Relaxed structures: BaYMn2O5

In BaYMn2O5, the spins of the Mn atoms were started parallel, alternating in sign from one plane of Mn to the next, or absent. Indices refer to the conventional cell of the ordered crystal (P4/mmm). The atoms, the lattice and the sizes of the moments relaxed in each state.

BaYMn2O5 (P4/mmm), spins ferromagnetic, unstable to distortion according to a learned potential, relaxed in PBEsol (VASP):
{"group": "P4/mmm", "cell": {"a": 3.876, "c": 7.383}, "sites": [["Ba", "1a", 0, 0, 0], ["Mn", "2h", 0.5, 0.5, 0.2742], ["O", "1c", 0.5, 0.5, 0], ["O", "4i", 0, 0.5, 0.3073], ["Y", "1b", 0, 0, 0.5]]}

BaYMn2O5 (P4/mmm), spins alternating (001) planes, relaxed in PBEsol (VASP):
{"group": "P4/mmm", "cell": {"a": 3.901, "c": 7.322}, "sites": [["Ba", "1a", 0, 0, 0], ["Mn", "2h", 0.5, 0.5, 0.2713], ["O", "1c", 0.5, 0.5, 0], ["O", "4i", 0, 0.5, 0.3088], ["Y", "1b", 0, 0, 0.5]]}

BaYMn2O5 (P4/mmm), no spin, relaxed in PBEsol (VASP):
{"group": "P4/mmm", "cell": {"a": 3.798, "c": 7.176}, "sites": [["Ba", "1a", 0, 0, 0], ["Mn", "2h", 0.5, 0.5, 0.2624], ["O", "1c", 0.5, 0.5, 0], ["O", "4i", 0, 0.5, 0.3016], ["Y", "1b", 0, 0, 0.5]]}
